Relaxed structures: In2AsSb

In In2AsSb, every In atom was replaced by Al or Ga. Each began in the structure of In2AsSb, and the atoms and the lattice relaxed within its symmetry.

In2AsSb (R3m), relaxed in revPBE+D3(BJ) (VASP):
{"group": "R3m", "cell": {"a": 4.459, "c": 21.88}, "sites": [["As", "3a", 0, 0, 0.1256], ["In", "3a", 0, 0, 0.005], ["In", "3a", 0, 0, 0.4952], ["Sb", "3a", 0, 0, 0.6241]]}

In2AsSb (R3m), relaxed in optB88-vdW (CP2K):
{"group": "R3m", "cell": {"a": 4.559, "c": 22.337}, "sites": [["As", "3a", 0, 0, 0.8746], ["In", "3a", 0, 0, 0.5048], ["In", "3a", 0, 0, 0.9951], ["Sb", "3a", 0, 0, 0.3755]]}

Al2AsSb (R3m), relaxed in revPBE+D3(BJ) (VASP):
{"group": "R3m", "cell": {"a": 4.155, "c": 20.424}, "sites": [["Al", "3a", 0, 0, 0.0058], ["Al", "3a", 0, 0, 0.4946], ["As", "3a", 0, 0, 0.1257], ["Sb", "3a", 0, 0, 0.6239]]}

Al2AsSb (R3m), relaxed in optB88-vdW (CP2K):
{"group": "R3m", "cell": {"a": 4.234, "c": 20.764}, "sites": [["Al", "3a", 0, 0, 0.505], ["Al", "3a", 0, 0, 0.9948], ["As", "3a", 0, 0, 0.8749], ["Sb", "3a", 0, 0, 0.3754]]}

Ga2AsSb (R3m), relaxed in revPBE+D3(BJ) (VASP):
{"group": "R3m", "cell": {"a": 4.161, "c": 20.41}, "sites": [["As", "3a", 0, 0, 0.8749], ["Ga", "3a", 0, 0, 0.5048], ["Ga", "3a", 0, 0, 0.9949], ["Sb", "3a", 0, 0, 0.3754]]}

Ga2AsSb (R3m), held on the lattice of In2AsSb, relaxed in PBE (our DFT code):
{"group": "R3m", "cell": {"a": 4.537, "c": 22.235}, "sites": [["As", "3a", 0, 0, 0.8764], ["Ga", "3a", 0, 0, 0.5047], ["Ga", "3a", 0, 0, 0.9951], ["Sb", "3a", 0, 0, 0.3739]]}

Ga2AsSb (R3m), held on the lattice of In2AsSb, relaxed in revPBE+D3(BJ) (VASP):
{"group": "R3m", "cell": {"a": 4.46, "c": 21.87}, "sites": [["As", "3a", 0, 0, 0.124], ["Ga", "3a", 0, 0, 0.0048], ["Ga", "3a", 0, 0, 0.4955], ["Sb", "3a", 0, 0, 0.6258]]}

Ga2AsSb (R3m), held on the lattice of In2AsSb, relaxed in optB88-vdW (CP2K):
{"group": "R3m", "cell": {"a": 4.56, "c": 22.33}, "sites": [["As", "3a", 0, 0, 0.1239], ["Ga", "3a", 0, 0, 0.0046], ["Ga", "3a", 0, 0, 0.4954], ["Sb", "3a", 0, 0, 0.6262]]}
